Relaxed structures: BaSbBr

In BaSbBr, every Ba atom was replaced by Ca or Sr. Each began in the structure of BaSbBr, and the atoms and the lattice relaxed within its symmetry.

SrSbBr (Fmmm), held on the lattice of BaSbBr, relaxed in PBE (VASP):
{"group": "Fmmm", "cell": {"a": 8.31, "b": 9.593, "c": 11.84}, "sites": [["Br", "8i", 0, 0, 0.1787], ["Sb", "8h", 0, 0.1428, 0.5], ["Sr", "8f", 0.25, 0.25, 0.25]]}
